Relaxed structures: C6Al2Cl10N2S4

Hydrostatic pressure was applied to C6Al2Cl10N2S4. The atoms and the lattice relaxed at each pressure.

C6Al2Cl10N2S4 (P-1), relaxed in HSE06+D3 (VASP):
{"group": "P-1", "cell": {"a": 7.229, "b": 7.343, "c": 11.366, "alpha": 105.39, "beta": 101.75, "gamma": 99.66}, "sites": [["Al", "2i", 0.3005, 0.7967, 0.1906], ["C", "2i", 0.0174, 0.6145, 0.6224], ["C", "2i", 0.1487, 0.4, 0.4689], ["C", "2i", 0.1656, 0.5159, 0.5928], ["Cl", "2i", 0.0683, 0.7939, 0.2807], ["Cl", "2i", 0.2601, 0.9645, 0.0604], ["Cl", "2i", 0.2934, 0.5063, 0.0848], ["Cl", "2i", 0.3202, 0.2831, 0.4335], ["Cl", "2i", 0.426, 0.0582, 0.6758], ["N", "2i", 0.3177, 0.5388, 0.6895], ["S", "2i", 0.0622, 0.7457, 0.7775], ["S", "2i", 0.3147, 0.6666, 0.8208]]}

C6Al2Cl10N2S4 (P-1), relaxed in r2SCAN+rVV10 (our DFT code):
{"group": "P-1", "cell": {"a": 6.977, "b": 7.132, "c": 11.35, "alpha": 105.78, "beta": 101.86, "gamma": 98.95}, "sites": [["Al", "2i", 0.2994, 0.796, 0.1905], ["C", "2i", 0.0155, 0.6169, 0.6232], ["C", "2i", 0.1554, 0.3975, 0.4692], ["C", "2i", 0.1714, 0.5155, 0.5943], ["Cl", "2i", 0.0605, 0.7934, 0.2823], ["Cl", "2i", 0.2581, 0.9749, 0.0641], ["Cl", "2i", 0.286, 0.4964, 0.0782], ["Cl", "2i", 0.3357, 0.276, 0.4332], ["Cl", "2i", 0.4147, 0.0613, 0.677], ["N", "2i", 0.328, 0.5361, 0.6913], ["S", "2i", 0.0566, 0.7513, 0.7797], ["S", "2i", 0.3219, 0.6668, 0.8251]]}

C6Al2Cl10N2S4 (P-1), at 1.5 GPa, relaxed in HSE06+D3 (VASP):
{"group": "P-1", "cell": {"a": 6.801, "b": 7.066, "c": 11.278, "alpha": 107.12, "beta": 102.76, "gamma": 98.13}, "sites": [["Al", "2i", 0.3073, 0.7848, 0.1911], ["C", "2i", 0.0152, 0.6215, 0.6244], ["C", "2i", 0.1602, 0.3946, 0.4708], ["C", "2i", 0.175, 0.5177, 0.5969], ["Cl", "2i", 0.0786, 0.7862, 0.2924], ["Cl", "2i", 0.2545, 0.9692, 0.069], ["Cl", "2i", 0.2797, 0.4824, 0.0675], ["Cl", "2i", 0.3449, 0.2715, 0.4369], ["Cl", "2i", 0.3931, 0.0711, 0.6807], ["N", "2i", 0.335, 0.5421, 0.6976], ["S", "2i", 0.0572, 0.7586, 0.7827], ["S", "2i", 0.326, 0.6753, 0.8312]]}

C6Al2Cl10N2S4 (P-1), at 1.5 GPa, relaxed in r2SCAN+rVV10 (our DFT code):
{"group": "P-1", "cell": {"a": 6.701, "b": 6.938, "c": 11.274, "alpha": 103.84, "beta": 106.48, "gamma": 97.86}, "sites": [["Al", "2i", 0.1161, 0.59, 0.809], ["C", "2i", 0.3082, 0.0783, 0.4714], ["C", "2i", 0.3908, 0.9995, 0.3755], ["C", "2i", 0.4188, 0.0795, 0.598], ["Cl", "2i", 0.0838, 0.1693, 0.4368], ["Cl", "2i", 0.1812, 0.9013, 0.929], ["Cl", "2i", 0.2101, 0.4111, 0.9378], ["Cl", "2i", 0.2163, 0.5122, 0.2943], ["Cl", "2i", 0.2955, 0.6081, 0.6817], ["N", "2i", 0.3568, 0.1572, 0.6988], ["S", "2i", 0.2708, 0.9798, 0.2164], ["S", "2i", 0.4969, 0.8424, 0.1655]]}

C6Al2Cl10N2S4 (P-1), at 3 GPa, relaxed in HSE06+D3 (VASP):
{"group": "P-1", "cell": {"a": 6.58, "b": 6.935, "c": 10.985, "alpha": 103.43, "beta": 105.73, "gamma": 97.24}, "sites": [["Al", "2i", 0.1261, 0.5791, 0.8081], ["C", "2i", 0.3066, 0.0823, 0.4729], ["C", "2i", 0.3897, 0.0018, 0.3742], ["C", "2i", 0.4189, 0.08, 0.6005], ["Cl", "2i", 0.082, 0.177, 0.4412], ["Cl", "2i", 0.1731, 0.8892, 0.9238], ["Cl", "2i", 0.2012, 0.5326, 0.3052], ["Cl", "2i", 0.2166, 0.4108, 0.9474], ["Cl", "2i", 0.3213, 0.6052, 0.6855], ["N", "2i", 0.3575, 0.1572, 0.7049], ["S", "2i", 0.27, 0.982, 0.2134], ["S", "2i", 0.4953, 0.8448, 0.1599]]}

C6Al2Cl10N2S4 (P-1), at 3 GPa, relaxed in rVV10 (our DFT code):
{"group": "P-1", "cell": {"a": 6.526, "b": 6.873, "c": 10.955, "alpha": 103.21, "beta": 105.21, "gamma": 96.91}, "sites": [["Al", "2i", 0.1281, 0.57, 0.8067], ["C", "2i", 0.3054, 0.0855, 0.4739], ["C", "2i", 0.3904, 0.0058, 0.3739], ["C", "2i", 0.4159, 0.08, 0.6021], ["Cl", "2i", 0.0745, 0.1829, 0.4421], ["Cl", "2i", 0.1682, 0.886, 0.9201], ["Cl", "2i", 0.2, 0.5436, 0.3101], ["Cl", "2i", 0.2146, 0.4063, 0.9543], ["Cl", "2i", 0.3322, 0.6007, 0.6849], ["N", "2i", 0.3506, 0.1588, 0.7067], ["S", "2i", 0.2659, 0.9885, 0.2117], ["S", "2i", 0.4985, 0.8434, 0.1546]]}

C6Al2Cl10N2S4 (P-1), at 3 GPa, relaxed in r2SCAN+D3(BJ) (our DFT code):
{"group": "P-1", "cell": {"a": 6.539, "b": 6.851, "c": 10.937, "alpha": 103.15, "beta": 105.38, "gamma": 97.02}, "sites": [["Al", "2i", 0.1264, 0.5741, 0.8082], ["C", "2i", 0.3057, 0.0842, 0.4734], ["C", "2i", 0.3907, 0.0047, 0.3743], ["C", "2i", 0.4164, 0.0796, 0.6014], ["Cl", "2i", 0.0771, 0.1801, 0.4413], ["Cl", "2i", 0.1696, 0.8874, 0.922], ["Cl", "2i", 0.2008, 0.5391, 0.3067], ["Cl", "2i", 0.2149, 0.4069, 0.9516], ["Cl", "2i", 0.3261, 0.6022, 0.686], ["N", "2i", 0.3529, 0.1576, 0.7057], ["S", "2i", 0.2682, 0.9865, 0.2129], ["S", "2i", 0.4972, 0.8448, 0.1572]]}

C6Al2Cl10N2S4 (P-1), at 3 GPa, relaxed in r2SCAN+rVV10 (our DFT code):
{"group": "P-1", "cell": {"a": 6.528, "b": 6.835, "c": 10.905, "alpha": 103.14, "beta": 105.26, "gamma": 96.97}, "sites": [["Al", "2i", 0.1274, 0.5718, 0.808], ["C", "2i", 0.3056, 0.0848, 0.4737], ["C", "2i", 0.391, 0.0055, 0.3742], ["C", "2i", 0.416, 0.0794, 0.6018], ["Cl", "2i", 0.0764, 0.1806, 0.4414], ["Cl", "2i", 0.1679, 0.886, 0.9211], ["Cl", "2i", 0.199, 0.5424, 0.3079], ["Cl", "2i", 0.2149, 0.4061, 0.953], ["Cl", "2i", 0.3289, 0.6015, 0.6859], ["N", "2i", 0.3522, 0.1574, 0.7066], ["S", "2i", 0.2678, 0.9873, 0.2125], ["S", "2i", 0.4973, 0.845, 0.1562]]}

C6Al2Cl10N2S4 (P-1), at 4.5 GPa, relaxed in HSE06+D3 (VASP):
{"group": "P-1", "cell": {"a": 6.444, "b": 6.846, "c": 10.705, "alpha": 102.86, "beta": 104.86, "gamma": 96.94}, "sites": [["Al", "2i", 0.1335, 0.5675, 0.8073], ["C", "2i", 0.3044, 0.0865, 0.474], ["C", "2i", 0.3899, 0.0052, 0.3729], ["C", "2i", 0.4166, 0.0806, 0.6032], ["Cl", "2i", 0.0765, 0.1841, 0.4432], ["Cl", "2i", 0.165, 0.8803, 0.9182], ["Cl", "2i", 0.1904, 0.5511, 0.3129], ["Cl", "2i", 0.2191, 0.4076, 0.9577], ["Cl", "2i", 0.343, 0.6008, 0.6873], ["N", "2i", 0.354, 0.1587, 0.7106], ["S", "2i", 0.2677, 0.9856, 0.2096], ["S", "2i", 0.4956, 0.8451, 0.1526]]}

C6Al2Cl10N2S4 (P-1), at 4.5 GPa, relaxed in rVV10 (our DFT code):
{"group": "P-1", "cell": {"a": 6.428, "b": 6.793, "c": 10.701, "alpha": 102.64, "beta": 104.54, "gamma": 96.7}, "sites": [["Al", "2i", 0.1335, 0.5589, 0.8056], ["C", "2i", 0.3041, 0.089, 0.4745], ["C", "2i", 0.3913, 0.0089, 0.3725], ["C", "2i", 0.4139, 0.0802, 0.6043], ["Cl", "2i", 0.0703, 0.188, 0.4431], ["Cl", "2i", 0.1617, 0.8774, 0.915], ["Cl", "2i", 0.1927, 0.5583, 0.3156], ["Cl", "2i", 0.217, 0.4035, 0.9633], ["Cl", "2i", 0.3462, 0.597, 0.6844], ["N", "2i", 0.3477, 0.1598, 0.7114], ["S", "2i", 0.2651, 0.9923, 0.2081], ["S", "2i", 0.4989, 0.8442, 0.1483]]}

C6Al2Cl10N2S4 (P-1), at 4.5 GPa, relaxed in r2SCAN+D3(BJ) (our DFT code):
{"group": "P-1", "cell": {"a": 6.439, "b": 6.762, "c": 10.663, "alpha": 102.66, "beta": 104.63, "gamma": 96.7}, "sites": [["Al", "2i", 0.1328, 0.5621, 0.8073], ["C", "2i", 0.3042, 0.088, 0.4745], ["C", "2i", 0.3917, 0.0085, 0.373], ["C", "2i", 0.4142, 0.0796, 0.604], ["Cl", "2i", 0.0727, 0.1854, 0.4427], ["Cl", "2i", 0.1616, 0.8784, 0.9165], ["Cl", "2i", 0.1907, 0.5559, 0.3129], ["Cl", "2i", 0.2177, 0.4039, 0.9615], ["Cl", "2i", 0.3431, 0.5972, 0.6863], ["N", "2i", 0.3496, 0.1581, 0.7112], ["S", "2i", 0.2673, 0.9909, 0.2091], ["S", "2i", 0.4979, 0.846, 0.15]]}

C6Al2Cl10N2S4 (P-1), at 6 GPa, relaxed in HSE06+D3 (VASP):
{"group": "P-1", "cell": {"a": 6.361, "b": 6.745, "c": 10.517, "alpha": 102.54, "beta": 104.43, "gamma": 96.66}, "sites": [["Al", "2i", 0.1371, 0.5598, 0.8068], ["C", "2i", 0.3027, 0.0893, 0.4743], ["C", "2i", 0.3906, 0.0076, 0.3718], ["C", "2i", 0.4145, 0.081, 0.6048], ["Cl", "2i", 0.0716, 0.1879, 0.4432], ["Cl", "2i", 0.1618, 0.8766, 0.9152], ["Cl", "2i", 0.1867, 0.5601, 0.3155], ["Cl", "2i", 0.2206, 0.4056, 0.9649], ["Cl", "2i", 0.3513, 0.5982, 0.6861], ["N", "2i", 0.3509, 0.1601, 0.7141], ["S", "2i", 0.2668, 0.9885, 0.2068], ["S", "2i", 0.4964, 0.8449, 0.1478]]}

C6Al2Cl10N2S4 (P-1), at 6 GPa, relaxed in rVV10 (our DFT code):
{"group": "P-1", "cell": {"a": 6.367, "b": 6.707, "c": 10.503, "alpha": 102.27, "beta": 104.14, "gamma": 96.44}, "sites": [["Al", "2i", 0.1374, 0.5498, 0.8045], ["C", "2i", 0.3032, 0.0916, 0.4748], ["C", "2i", 0.3925, 0.0117, 0.3714], ["C", "2i", 0.4121, 0.0803, 0.6061], ["Cl", "2i", 0.0667, 0.1911, 0.4429], ["Cl", "2i", 0.1579, 0.872, 0.9111], ["Cl", "2i", 0.1886, 0.5673, 0.3177], ["Cl", "2i", 0.2192, 0.4021, 0.9707], ["Cl", "2i", 0.3533, 0.5942, 0.6823], ["N", "2i", 0.3452, 0.1609, 0.7153], ["S", "2i", 0.2653, 0.996, 0.2051], ["S", "2i", 0.4993, 0.8447, 0.143]]}

C6Al2Cl10N2S4 (P-1), at 6 GPa, relaxed in r2SCAN+rVV10 (our DFT code):
{"group": "P-1", "cell": {"a": 6.367, "b": 6.67, "c": 10.436, "alpha": 102.29, "beta": 104.1, "gamma": 96.46}, "sites": [["Al", "2i", 0.137, 0.5519, 0.8056], ["C", "2i", 0.3033, 0.091, 0.4748], ["C", "2i", 0.3931, 0.0116, 0.3716], ["C", "2i", 0.4122, 0.0798, 0.606], ["Cl", "2i", 0.0688, 0.1889, 0.4427], ["Cl", "2i", 0.157, 0.8725, 0.9118], ["Cl", "2i", 0.1864, 0.5677, 0.3163], ["Cl", "2i", 0.2203, 0.4026, 0.9701], ["Cl", "2i", 0.3521, 0.5942, 0.6836], ["N", "2i", 0.3465, 0.159, 0.7157], ["S", "2i", 0.2675, 0.9948, 0.2055], ["S", "2i", 0.4985, 0.8465, 0.1439]]}
